Relaxed structures: SnSiO4

Biaxial strain was applied to SnSiO4 in the (001) plane. Positive strain is tensile. Indices refer to the conventional cell of the ordered crystal (Cmmm). On the tetragonal axes of the simpler crystal in which Si and Sn aren't told apart, (001) is of the type {001}. The atoms and the rest of the lattice relaxed, so that the only stress is the imposed one.

SnSiO4 (Cmmm), +0.5% biaxial strain in the (001) plane, relaxed in PBEsol (VASP):
{"group": "Cmmm", "cell": {"a": 6.307, "b": 6.469, "c": 2.947}, "sites": [["O", "4h", 0.2193, 0, 0.5], ["O", "4i", 0, 0.3233, 0], ["Si", "2c", 0, 0.5, 0.5], ["Sn", "2a", 0, 0, 0]]}

SnSiO4 (Cmmm), +1% biaxial strain in the (001) plane, other dimensions held, relaxed in PBEsol (VASP):
{"group": "Cmmm", "cell": {"a": 6.338, "b": 6.501, "c": 2.956}, "sites": [["O", "4h", 0.219, 0, 0.5], ["O", "4i", 0, 0.3237, 0], ["Si", "2c", 0, 0.5, 0.5], ["Sn", "2a", 0, 0, 0]]}
